Relaxed structures: CuCo2O4

One point defect at a time was put into CuCo2O4: O vacancy; Co vacancy; F interstitial. The perfect cell has 28 atoms. Its lattice was held, and the atoms relaxed.

CuCo2O4 (Fd-3m), spin-polarized, relaxed in r2SCAN:
{"group": "Fd-3m", "origin": 2, "cell": {"a": 8.029}, "sites": [["Co", "16d", 0, 0, 0.5], ["Cu", "8a", 0.125, 0.125, 0.125], ["O", "32e", 0.0144, 0.0144, 0.7356]]}

A neutral O vacancy in CuCo2O4 (Fd-3m), 28-atom cell, spin-polarized, relaxed in PBEsol (doubtful):
27
Lattice="-4.0021 -4.0021 0 -4.0021 4.0021 0 0 0 -8.0041" pbc="T T T"
O -0.898 0.855 -7.154
O -3.147 3.104 -7.154
Co -0.987 -0.987 -7.056
Co -3.004 -3.004 -7.003
O -2.876 -1.115 -6.897
O -5.117 1.126 -6.897
Cu -6.001 -1.999 -6.008
O -2.881 -2.881 -5.118
O -1.116 -1.116 -5.118
Co -2.992 -0.997 -5.001
Co -4.999 1.01 -5.001
O -4.881 -0.879 -4.875
O -3.111 0.891 -4.879
Cu -0.002 -0.002 -4.017
O -3.101 -0.869 -3.091
O -4.871 0.901 -3.091
Co -5.004 -1.001 -2.986
Co -2.994 1.009 -2.995
O -1.109 1.108 -2.874
O -2.894 2.893 -2.874
Cu -1.992 -1.992 -1.986
O -5.118 -1.116 -1.12
O -2.884 1.118 -1.112
Co -0.987 0.957 -0.987
Co -3.045 3.015 -0.987
O -3.136 -3.136 -0.885
Cu -4.015 -0.013 -0.008

A neutral Co vacancy in CuCo2O4 (Fd-3m), 28-atom cell, spin-polarized, relaxed in r2SCAN:
{"group": "P2/m", "cell": {"a": 5.677, "b": 5.677, "c": 8.029, "beta": 90.0}, "sites": [["Co", "1b", 0, 0.5, 0], ["Co", "1c", 0, 0, 0.5], ["Co", "1e", 0.5, 0.5, 0], ["Co", "4o", 0.245, 0.2473, 0.2504], ["Cu", "2m", 0.2631, 0, 0.8655], ["Cu", "2n", 0.2589, 0.5, 0.6148], ["O", "2m", 0.0213, 0, 0.2617], ["O", "2m", 0.4503, 0, 0.2392], ["O", "2n", 0.023, 0.5, 0.2346], ["O", "2n", 0.47, 0.5, 0.2363], ["O", "4o", 0.2257, 0.2348, 0.4757], ["O", "4o", 0.2485, 0.2798, 0.0122]]}

A neutral Co vacancy in CuCo2O4 (Fd-3m), 28-atom cell, spin-polarized, relaxed in PBEsol (doubtful):
{"group": "P2/m", "cell": {"a": 5.66, "b": 5.66, "c": 8.004, "beta": 90.0}, "sites": [["Co", "1b", 0, 0.5, 0], ["Co", "1c", 0, 0, 0.5], ["Co", "1e", 0.5, 0.5, 0], ["Co", "4o", 0.2504, 0.2458, 0.2527], ["Cu", "2m", 0.2577, 0, 0.869], ["Cu", "2n", 0.2546, 0.5, 0.6143], ["O", "2m", 0.0236, 0, 0.2623], ["O", "2m", 0.4529, 0, 0.2366], ["O", "2n", 0.0276, 0.5, 0.2339], ["O", "2n", 0.4741, 0.5, 0.2365], ["O", "4o", 0.2272, 0.2332, 0.4767], ["O", "4o", 0.2482, 0.2814, 0.0131]]}

A neutral F interstitial in CuCo2O4 (Fd-3m), 28-atom cell, spin-polarized, relaxed in r2SCAN:
{"group": "P2/m", "cell": {"a": 5.677, "b": 5.677, "c": 8.029, "beta": 90.0}, "sites": [["Co", "1a", 0, 0, 0], ["Co", "1d", 0.5, 0, 0], ["Co", "1f", 0, 0.5, 0.5], ["Co", "1h", 0.5, 0.5, 0.5], ["Co", "4o", 0.2474, 0.2488, 0.2508], ["Cu", "2m", 0.2527, 0, 0.6253], ["Cu", "2n", 0.243, 0.5, 0.8697], ["F", "1e", 0.5, 0.5, 0], ["O", "2m", 0.026, 0, 0.2372], ["O", "2m", 0.4679, 0, 0.2356], ["O", "2n", 0.0261, 0.5, 0.2645], ["O", "2n", 0.4701, 0.5, 0.2759], ["O", "4o", 0.2374, 0.2114, 0.0144], ["O", "4o", 0.2489, 0.2787, 0.4867]]}

A neutral F interstitial in CuCo2O4 (Fd-3m), 28-atom cell, spin-polarized, relaxed in PBEsol:
{"group": "P2/m", "cell": {"a": 5.66, "b": 5.66, "c": 8.004, "beta": 90.0}, "sites": [["Co", "1a", 0, 0, 0], ["Co", "1d", 0.5, 0, 0], ["Co", "1f", 0, 0.5, 0.5], ["Co", "1h", 0.5, 0.5, 0.5], ["Co", "4o", 0.2488, 0.2486, 0.2508], ["Cu", "2m", 0.253, 0, 0.6255], ["Cu", "2n", 0.2388, 0.5, 0.8682], ["F", "1e", 0.5, 0.5, 0], ["O", "2m", 0.0272, 0, 0.237], ["O", "2m", 0.469, 0, 0.2352], ["O", "2n", 0.0294, 0.5, 0.2654], ["O", "2n", 0.4706, 0.5, 0.2762], ["O", "4o", 0.2382, 0.2109, 0.0145], ["O", "4o", 0.2493, 0.2784, 0.4862]]}
